Monoclinic SrCa3Cl4Br4 from first principles

This crystal was derived from SrClBr (P21/m) by replacing 75% of the Sr by Ca in an ordered pattern.

r2SCAN: meta-GGA DFT, gave the structure
HSE06: hybrid DFT, at the r2SCAN geometry
PBEsol: plane-wave DFT, relaxed for itself

Computing times, on virtual CPUs of a shared AMD EPYC server
Method | k-points | One run
r2SCAN | 4×4×4 | 2.5 min on 1 CPU
PBEsol | 4×4×4 | 1.8 min on 1 CPU
r2SCAN+SOC | 4×4×4 | 2.3 min on 2 CPUs
HSE06 | 2×2×2 | 57 s on 1 CPU
One run is the wall time to compute the 12-atom cell from scratch, at fixed geometry with those k-points, plus any analysis of its bands, orbitals and charges, which differs between methods.

The formation energy's elemental references include the Br2 molecule.

The crystal is monoclinic (Cm). Its primitive cell in fractional coordinates:
a, b, c = 7.235, 7.235, 7.806 Å; α, β, γ = 110.5°, 110.5°, 75.26°
Cl 0.4557 0.7298 0.9404
Cl 0.9798 0.2057 0.9404
Cl 0.0313 0.7813 0.0643
Cl 0.5394 0.2894 0.0778
Br 0.2172 0.4825 0.4246
Br 0.7325 0.9672 0.4246
Br 0.2702 0.0202 0.5655
Br 0.7769 0.5269 0.5668
Ca 0.4224 0.6787 0.2663
Ca 0.9287 0.1724 0.2663
Ca 0.0713 0.8213 0.7322
Sr 0.5745 0.3245 0.7308

Property | r2SCAN | HSE06 | PBEsol
Band gap (eV) | 5.61 | 6.19 | 4.91
Formation energy (eV/atom) | −2.597 | n/a | −2.349
Volume per atom (Å³) | 29.54 | n/a | 28.50
Mean static permittivity | 6.6 | n/a | 6.9
Bulk modulus (GPa) | n/a | n/a | 25
Harmonic-mean electron mass (m_e) | 0.616 | n/a | 0.443

In r2SCAN the valence edge is mainly Br p and Cl p.

At 0 K, r2SCAN finds no imaginary vibration at the zone centre. Its r2SCAN energy of mixing from SrClBr and CaClBr in the P21/m structure is +4 meV/atom.